Relaxed structures: C

Shear strain was applied to pure C between [1-100] and [11-20]. The strain is the decrease of the right angle between them, in hundredths of a radian. Only the atoms relaxed in the strained cells.

C (P63/mmc), +1.12% shear strain between [1-100] and [11-20], relaxed in rVV10:
{"group": "P2_1/m", "cell": {"a": 2.458, "b": 6.763, "c": 2.47, "beta": 119.52}, "sites": [["C", "2e", 0, 0.75, 0.9989], ["C", "2e", 0.3334, 0.75, 0.6646]]}

C (P63/mmc), +2.25% shear strain between [1-100] and [11-20], relaxed in rVV10:
{"group": "P2_1/m", "cell": {"a": 2.446, "b": 6.763, "c": 2.47, "beta": 119.03}, "sites": [["C", "2e", 0.0002, 0.75, 0.9978], ["C", "2e", 0.3336, 0.75, 0.6627]]}

C (P63/mmc), +3.38% shear strain between [1-100] and [11-20], relaxed in rVV10:
{"group": "P2_1/m", "cell": {"a": 2.434, "b": 6.763, "c": 2.471, "beta": 118.54}, "sites": [["C", "2e", 0.0014, 0.75, 0.9895], ["C", "2e", 0.3349, 0.75, 0.6536]]}
